Relaxed structures: InAlO3

In InAlO3, every O atom was replaced by S or Se. Each began in the structure of InAlO3, and the atoms and the lattice relaxed within its symmetry.

InAlS3 (R-3c), unstable to distortion according to a learned potential, relaxed in PBE (VASP):
{"group": "R-3c", "cell": {"a": 6.416, "c": 16.662}, "sites": [["Al", "6b", 0, 0, 0], ["In", "6a", 0, 0, 0.25], ["S", "18e", 0, 0.3822, 0.25]]}

InAlSe3 (R-3c), unstable to distortion according to a learned potential, relaxed in PBE (VASP):
{"group": "R-3c", "cell": {"a": 6.797, "c": 17.681}, "sites": [["Al", "6b", 0, 0, 0], ["In", "6a", 0, 0, 0.25], ["Se", "18e", 0, 0.3812, 0.75]]}
